Crystal record: Gd2CuHgAl6 (P4mm)

The starting structure is that of La2AuCuAl6 (P4mm), with La replaced by Gd, and Au replaced by Hg.

VASP relaxed the atoms and the lattice in PBE+U, with PBE PAW potentials (Al, Cu, Gd, Hg), a 520 eV cutoff, Gaussian smearing of 0.1 eV, U = 6 eV on Gd f and 6×6×1 k-points along the computed cell's own vectors. The spins are collinear and spin–orbit coupling is left out, so no moment has an orbital part. An atom's moment is the part within a sphere round it, so the atoms' moments needn't add up to the cell's. In a test, a search of spin orders like the one below ended with antiparallel spins for three in four known antiferromagnets, and with parallel ones for seven in eight ferromagnets.

Computing times, on virtual CPUs of a shared server
Method | k-points | Work | Runs | Total CPU time
PBE+U (VASP) | 6×6×1 | 1 cell of 20 atoms, relaxed | 9 | 17 h
A total includes any relaxation, mostly from another method's geometry, and further runs for band edges, spin states, other properties or references, whose cells and meshes can differ.

The PBE+U formation energy is against the pure elements, each relaxed by the same method, and has no fitted corrections. In a test on known compounds, such values lay typically 0.05 eV per atom from measured enthalpies, and over 0.18 in one case of ten. It doesn't show whether the crystal is stable against other compounds.

Net spin moment of the 20-atom cell: PBE+U gives 0.00 μB
Formation energy: PBE+U gives −0.363 eV/atom
Volume: PBE+U gives 19.77 Å³ per atom

In PBE+U the state given has antiparallel spins that cancel, and no gap or one of under 0.1 eV. Its spins started with sizes of 7 μB on Gd. The cell was doubled to hold this order. The crystal was first relaxed from a start with parallel spins, and two other patterns of signs were then tried at that geometry. The lower lay 5 meV per atom of Gd below the first state, so it was relaxed in its turn and is the one given. The first had parallel spins, with a net moment of 28.58 μB for this cell. So small a difference leaves the true order open. The relaxation kept the symmetry of the atoms and their starting spins. Any distortions of under 0.02 Å were then averaged out.

The crystal is tetragonal (P4mm). Its 20-atom cell in extended XYZ format, in Å:
20
Lattice="4.2054 0 0 0 4.2054 0 0 0 22.3626" pbc="T T T"
Al 2.103 0 2.686
Al 0 2.103 8.576
Al 0 2.103 2.686
Al 2.103 0 8.576
Al 0 0 4.321
Al 2.103 2.103 10.224
Al 2.103 0 13.867
Al 0 2.103 19.757
Al 0 2.103 13.867
Al 2.103 0 19.757
Al 0 0 15.503
Al 2.103 2.103 21.406
Cu 2.103 2.103 1.403
Cu 2.103 2.103 12.585
Gd 0 0 11.281
Gd 2.103 2.103 5.38
Gd 0 0 0.099
Gd 2.103 2.103 16.562
Hg 0 0 6.877
Hg 0 0 18.059

Spin moments in μB, in the same order of atoms:
PBE+U: 0.01 0.00 0.01 0.00 0.01 −0.01 −0.01 0.00 −0.01 0.00 −0.01 0.01 0.01 −0.01 6.94 −6.94 −6.94 6.94 0.01 −0.01